Relaxed structures: Au2CuAlTe4

In Au2CuAlTe4, one Cu atom in 4 was replaced by Zn, Ag or Sn. All runs used one cell of 32 atoms, in which the atoms and the lattice relaxed.

Au2CuAlTe4 (I-42m), relaxed in r2SCAN (VASP):
{"group": "I-42m", "cell": {"a": 6.016, "c": 12.631}, "sites": [["Al", "2b", 0, 0, 0.5], ["Au", "4d", 0, 0.5, 0.25], ["Cu", "2a", 0, 0, 0], ["Te", "8i", 0.2432, 0.2432, 0.8821]]}

Au2CuAlTe4 (I-42m), relaxed in PBEsol (VASP):
{"group": "I-42m", "cell": {"a": 5.973, "c": 12.553}, "sites": [["Al", "2b", 0, 0, 0.5], ["Au", "4d", 0, 0.5, 0.25], ["Cu", "2a", 0, 0, 0], ["Te", "8i", 0.2412, 0.2412, 0.8813]]}

Zn substituting for Cu in Au2CuAlTe4 (I-42m), 1 in 4, relaxed in r2SCAN (VASP):
{"group": "I-4m2", "cell": {"a": 8.534, "c": 25.343}, "sites": [["Al", "4e", 0, 0, 0.2494], ["Al", "4f", 0, 0.5, 0.0011], ["Au", "16j", 0.2458, 0.2502, 0.3739], ["Cu", "2b", 0, 0, 0.5], ["Cu", "2c", 0, 0.5, 0.25], ["Cu", "2d", 0, 0.5, 0.75], ["Te", "8i", 0, 0.2425, 0.441], ["Te", "8i", 0, 0.251, 0.9387], ["Te", "8i", 0, 0.2556, 0.6917], ["Te", "8i", 0, 0.2577, 0.1913], ["Zn", "2a", 0, 0, 0]]}

Zn substituting for Cu in Au2CuAlTe4 (I-42m), 1 in 4, relaxed in PBEsol (VASP):
{"group": "I-4m2", "cell": {"a": 8.477, "c": 25.166}, "sites": [["Al", "4e", 0, 0, 0.2494], ["Al", "4f", 0, 0.5, 0.0015], ["Au", "16j", 0.2463, 0.25, 0.374], ["Cu", "2b", 0, 0, 0.5], ["Cu", "2c", 0, 0.5, 0.25], ["Cu", "2d", 0, 0.5, 0.75], ["Te", "8i", 0, 0.2402, 0.4405], ["Te", "8i", 0, 0.25, 0.9382], ["Te", "8i", 0, 0.2575, 0.6914], ["Te", "8i", 0, 0.2597, 0.1908], ["Zn", "2a", 0, 0, 0]]}

Ag substituting for Cu in Au2CuAlTe4 (I-42m), 1 in 4, relaxed in r2SCAN (VASP):
{"group": "I-4m2", "cell": {"a": 8.569, "c": 25.258}, "sites": [["Ag", "2a", 0, 0, 0], ["Al", "4e", 0, 0, 0.2482], ["Al", "4f", 0, 0.5, 0.5006], ["Au", "16j", 0.2441, 0.2479, 0.3738], ["Cu", "2b", 0, 0, 0.5], ["Cu", "2c", 0, 0.5, 0.25], ["Cu", "2d", 0, 0.5, 0.75], ["Te", "8i", 0, 0.244, 0.4416], ["Te", "8i", 0, 0.255, 0.6924], ["Te", "8i", 0, 0.2565, 0.9365], ["Te", "8i", 0, 0.2588, 0.1907]]}

Ag substituting for Cu in Au2CuAlTe4 (I-42m), 1 in 4, relaxed in PBEsol (VASP):
{"group": "I-4m2", "cell": {"a": 8.504, "c": 25.109}, "sites": [["Ag", "2a", 0, 0, 0], ["Al", "4e", 0, 0, 0.2483], ["Al", "4f", 0, 0.5, 0.5002], ["Au", "16j", 0.2446, 0.248, 0.3738], ["Cu", "2b", 0, 0, 0.5], ["Cu", "2c", 0, 0.5, 0.25], ["Cu", "2d", 0, 0.5, 0.75], ["Te", "8i", 0, 0.2416, 0.4411], ["Te", "8i", 0, 0.2542, 0.9363], ["Te", "8i", 0, 0.257, 0.692], ["Te", "8i", 0, 0.2607, 0.1903]]}

Sn substituting for Cu in Au2CuAlTe4 (I-42m), 1 in 4, relaxed in r2SCAN (VASP):
{"group": "I-4m2", "cell": {"a": 8.624, "c": 25.316}, "sites": [["Al", "4e", 0, 0, 0.2493], ["Al", "4f", 0, 0.5, 0.0042], ["Au", "16j", 0.2375, 0.2504, 0.3715], ["Cu", "2b", 0, 0, 0.5], ["Cu", "2c", 0, 0.5, 0.25], ["Cu", "2d", 0, 0.5, 0.75], ["Sn", "2a", 0, 0, 0], ["Te", "8i", 0, 0.242, 0.4409], ["Te", "8i", 0, 0.2556, 0.6925], ["Te", "8i", 0, 0.2577, 0.1921], ["Te", "8i", 0, 0.2649, 0.9338]]}

Sn substituting for Cu in Au2CuAlTe4 (I-42m), 1 in 4, relaxed in PBEsol (VASP):
{"group": "I-4m2", "cell": {"a": 8.576, "c": 25.084}, "sites": [["Al", "4e", 0, 0, 0.2491], ["Al", "4f", 0, 0.5, 0.0048], ["Au", "16j", 0.2397, 0.2503, 0.372], ["Cu", "2b", 0, 0, 0.5], ["Cu", "2c", 0, 0.5, 0.25], ["Cu", "2d", 0, 0.5, 0.75], ["Sn", "2a", 0, 0, 0], ["Te", "8i", 0, 0.2392, 0.4403], ["Te", "8i", 0, 0.2572, 0.6922], ["Te", "8i", 0, 0.2598, 0.1915], ["Te", "8i", 0, 0.2667, 0.9329]]}
